Relaxed structures: NbVCo2

Films of NbVCo2 with (110) faces were cut to different thicknesses. Each has the bulk's composition, and bare surfaces. Indices refer to the conventional cell of the ordered crystal (P4/mmm). The in-plane lattice was held at the bulk's, and all atoms relaxed.

The (110) surface of NbVCo2 (P4/mmm), 3.9 Å film, spin-polarized, relaxed in PBEsol:
8
Lattice="6.5025 0 0 0 3.9289 0 0 0 14.9609" pbc="T T F"
V 3.251 1.964 6.419
Nb 0 1.964 6.533
Co 1.916 0 6.739
Co 4.587 0 6.739
Co 1.916 1.964 8.222
Co 4.587 1.964 8.222
Nb 0 0 8.428
V 3.251 0 8.542

The (110) surface of NbVCo2 (P4/mmm), 5.9 Å film, spin-polarized, relaxed in PBEsol:
12
Lattice="6.5025 0 0 0 3.9289 0 0 0 16.9218" pbc="T T F"
V 3.251 1.964 6.392
Nb 0 1.964 6.543
Co 1.872 0 6.679
Co 4.63 0 6.679
Nb 0 0 8.461
V 3.251 0 8.461
Co 1.947 1.964 8.461
Co 4.556 1.964 8.461
Co 1.872 0 10.243
Co 4.63 0 10.243
Nb 0 1.964 10.379
V 3.251 1.964 10.53

The (110) surface of NbVCo2 (P4/mmm), 7.8 Å film, spin-polarized, relaxed in PBEsol:
16
Lattice="6.5025 0 0 0 3.9289 0 0 0 18.8827" pbc="T T F"
V 3.251 1.964 6.371
Nb 0 1.964 6.569
Co 1.886 0 6.677
Co 4.616 0 6.677
V 3.251 0 8.437
Co 1.936 1.964 8.402
Co 4.566 1.964 8.402
Nb 0 0 8.502
Nb 0 1.964 10.381
V 3.251 1.964 10.446
Co 1.936 0 10.48
Co 4.566 0 10.48
Co 1.886 1.964 12.205
Co 4.616 1.964 12.205
Nb 0 0 12.314
V 3.251 0 12.512
